Relaxed structures: MoPI

Sheets with different numbers of (0001) layers were taken from layered MoPI, stacked as in the bulk. Indices refer to the conventional cell of the ordered crystal (P63mc). Each sheet stands free in vacuum, and its atoms and in-plane lattice relaxed.

A sheet of MoPI (P63mc), 4 layers, relaxed in PBE+D3(BJ):
12
Lattice="3.347 0 0 -1.6735 2.8986 0 0 0 35.0749" pbc="T T F"
I 1.673 0.966 6.459
Mo 0 1.932 8.515
P 1.673 0.966 9.977
I 0 1.932 12.698
Mo 1.673 0.966 14.707
P 0 1.932 16.184
I 1.673 0.966 18.892
Mo 0 1.932 20.893
P 1.673 0.966 22.375
I 0 1.932 25.098
Mo 1.673 0.966 27.118
P 0 1.932 28.576
